Relaxed structures: In3GaSbBi3

A uniaxial stress strained In3GaSbBi3 along [100]. Positive strain is tensile. Indices refer to the conventional cell of the ordered crystal (Pmm2). On the tetragonal axes of the simpler crystal in which Sb and Bi aren't told apart, [100] is of the type <100>. The atoms and the rest of the lattice relaxed, so that the only stress is the imposed one.

In3GaSbBi3 (Pmm2), relaxed in PBEsol (VASP):
{"group": "Pmm2", "cell": {"a": 4.817, "b": 4.824, "c": 9.583}, "sites": [["Bi", "1b", 0, 0.5, 0.7942], ["Bi", "1c", 0.5, 0, 0.208], ["Bi", "1c", 0.5, 0, 0.6906], ["Ga", "1d", 0.5, 0.5, 0.4937], ["In", "1a", 0, 0, 0.0028], ["In", "1a", 0, 0, 0.4949], ["In", "1d", 0.5, 0.5, 0.0033], ["Sb", "1b", 0, 0.5, 0.3125]]}

In3GaSbBi3 (Pmm2), relaxed in vdW-DF-C09 (SIESTA):
{"group": "Pmm2", "cell": {"a": 4.872, "b": 4.882, "c": 9.658}, "sites": [["Bi", "1b", 0, 0.5, 0.7955], ["Bi", "1c", 0.5, 0, 0.2054], ["Bi", "1c", 0.5, 0, 0.6902], ["Ga", "1d", 0.5, 0.5, 0.4943], ["In", "1a", 0, 0, 0.0024], ["In", "1a", 0, 0, 0.4953], ["In", "1d", 0.5, 0.5, 0.0031], ["Sb", "1b", 0, 0.5, 0.3138]]}

In3GaSbBi3 (Pmm2), -1% uniaxial strain along [100], relaxed in PBEsol (VASP):
{"group": "Pmm2", "cell": {"a": 4.768, "b": 4.841, "c": 9.635}, "sites": [["Bi", "1b", 0, 0.5, 0.7946], ["Bi", "1c", 0.5, 0, 0.2072], ["Bi", "1c", 0.5, 0, 0.6903], ["Ga", "1d", 0.5, 0.5, 0.4952], ["In", "1a", 0, 0, 0.001], ["In", "1a", 0, 0, 0.4934], ["In", "1d", 0.5, 0.5, 0.0049], ["Sb", "1b", 0, 0.5, 0.3133]]}

In3GaSbBi3 (Pmm2), -1% uniaxial strain along [100], relaxed in vdW-DF-C09 (SIESTA):
{"group": "Pmm2", "cell": {"a": 4.821, "b": 4.902, "c": 9.714}, "sites": [["Bi", "1b", 0, 0.5, 0.7961], ["Bi", "1c", 0.5, 0, 0.2045], ["Bi", "1c", 0.5, 0, 0.6898], ["Ga", "1d", 0.5, 0.5, 0.496], ["In", "1a", 0, 0, 0.0005], ["In", "1a", 0, 0, 0.4937], ["In", "1d", 0.5, 0.5, 0.0047], ["Sb", "1b", 0, 0.5, 0.3147]]}

In3GaSbBi3 (Pmm2), -0.5% uniaxial strain along [100], relaxed in PBEsol (VASP):
{"group": "Pmm2", "cell": {"a": 4.792, "b": 4.832, "c": 9.608}, "sites": [["Bi", "1b", 0, 0.5, 0.7943], ["Bi", "1c", 0.5, 0, 0.2078], ["Bi", "1c", 0.5, 0, 0.6904], ["Ga", "1d", 0.5, 0.5, 0.4944], ["In", "1a", 0, 0, 0.0019], ["In", "1a", 0, 0, 0.4941], ["In", "1d", 0.5, 0.5, 0.0041], ["Sb", "1b", 0, 0.5, 0.3128]]}

In3GaSbBi3 (Pmm2), -0.5% uniaxial strain along [100], relaxed in vdW-DF-C09 (SIESTA):
{"group": "Pmm2", "cell": {"a": 4.846, "b": 4.892, "c": 9.689}, "sites": [["Bi", "1b", 0, 0.5, 0.7958], ["Bi", "1c", 0.5, 0, 0.2048], ["Bi", "1c", 0.5, 0, 0.69], ["Ga", "1d", 0.5, 0.5, 0.4953], ["In", "1a", 0, 0, 0.0014], ["In", "1a", 0, 0, 0.4944], ["In", "1d", 0.5, 0.5, 0.0038], ["Sb", "1b", 0, 0.5, 0.3144]]}

In3GaSbBi3 (Pmm2), +0.5% uniaxial strain along [100], relaxed in PBEsol (VASP):
{"group": "Pmm2", "cell": {"a": 4.816, "b": 4.84, "c": 9.561}, "sites": [["Bi", "1b", 0, 0.5, 0.3095], ["Bi", "1b", 0, 0.5, 0.7916], ["Bi", "1c", 0.5, 0, 0.2058], ["Ga", "1d", 0.5, 0.5, 0.5071], ["In", "1a", 0, 0, 0.5044], ["In", "1a", 0, 0, 0.9963], ["In", "1d", 0.5, 0.5, 0.9974], ["Sb", "1c", 0.5, 0, 0.6877]]}

In3GaSbBi3 (Pmm2), +0.5% uniaxial strain along [100], relaxed in vdW-DF-C09 (SIESTA):
{"group": "Pmm2", "cell": {"a": 4.873, "b": 4.894, "c": 9.637}, "sites": [["Bi", "1b", 0, 0.5, 0.3098], ["Bi", "1b", 0, 0.5, 0.7942], ["Bi", "1c", 0.5, 0, 0.2046], ["Ga", "1d", 0.5, 0.5, 0.5064], ["In", "1a", 0, 0, 0.5041], ["In", "1a", 0, 0, 0.9967], ["In", "1d", 0.5, 0.5, 0.9976], ["Sb", "1c", 0.5, 0, 0.6866]]}

In3GaSbBi3 (Pmm2), +1% uniaxial strain along [100], relaxed in PBEsol (VASP):
{"group": "Pmm2", "cell": {"a": 4.808, "b": 4.865, "c": 9.538}, "sites": [["Bi", "1b", 0, 0.5, 0.3097], ["Bi", "1b", 0, 0.5, 0.7915], ["Bi", "1c", 0.5, 0, 0.2058], ["Ga", "1d", 0.5, 0.5, 0.5079], ["In", "1a", 0, 0, 0.5037], ["In", "1a", 0, 0, 0.9954], ["In", "1d", 0.5, 0.5, 0.9982], ["Sb", "1c", 0.5, 0, 0.6879]]}

In3GaSbBi3 (Pmm2), +1% uniaxial strain along [100], relaxed in vdW-DF-C09 (SIESTA):
{"group": "Pmm2", "cell": {"a": 4.864, "b": 4.919, "c": 9.614}, "sites": [["Bi", "1b", 0, 0.5, 0.3098], ["Bi", "1b", 0, 0.5, 0.794], ["Bi", "1c", 0.5, 0, 0.2046], ["Ga", "1d", 0.5, 0.5, 0.5072], ["In", "1a", 0, 0, 0.5034], ["In", "1a", 0, 0, 0.9958], ["In", "1d", 0.5, 0.5, 0.9985], ["Sb", "1c", 0.5, 0, 0.6867]]}

In3GaSbBi3 (Pmm2), +1% uniaxial strain along [100], other dimensions held, relaxed in PBEsol (VASP):
{"group": "Pmm2", "cell": {"a": 4.823, "b": 4.865, "c": 9.588}, "sites": [["Bi", "1b", 0, 0.5, 0.3105], ["Bi", "1b", 0, 0.5, 0.7927], ["Bi", "1c", 0.5, 0, 0.2048], ["Ga", "1d", 0.5, 0.5, 0.5075], ["In", "1a", 0, 0, 0.5041], ["In", "1a", 0, 0, 0.9958], ["In", "1d", 0.5, 0.5, 0.9978], ["Sb", "1c", 0.5, 0, 0.6868]]}

In3GaSbBi3 (Pmm2), +1% uniaxial strain along [100], other dimensions held, relaxed in vdW-DF-C09 (SIESTA):
{"group": "Pmm2", "cell": {"a": 4.882, "b": 4.919, "c": 9.666}, "sites": [["Bi", "1b", 0, 0.5, 0.3106], ["Bi", "1b", 0, 0.5, 0.7954], ["Bi", "1c", 0.5, 0, 0.2038], ["Ga", "1d", 0.5, 0.5, 0.5066], ["In", "1a", 0, 0, 0.5036], ["In", "1a", 0, 0, 0.9965], ["In", "1d", 0.5, 0.5, 0.9981], ["Sb", "1c", 0.5, 0, 0.6854]]}
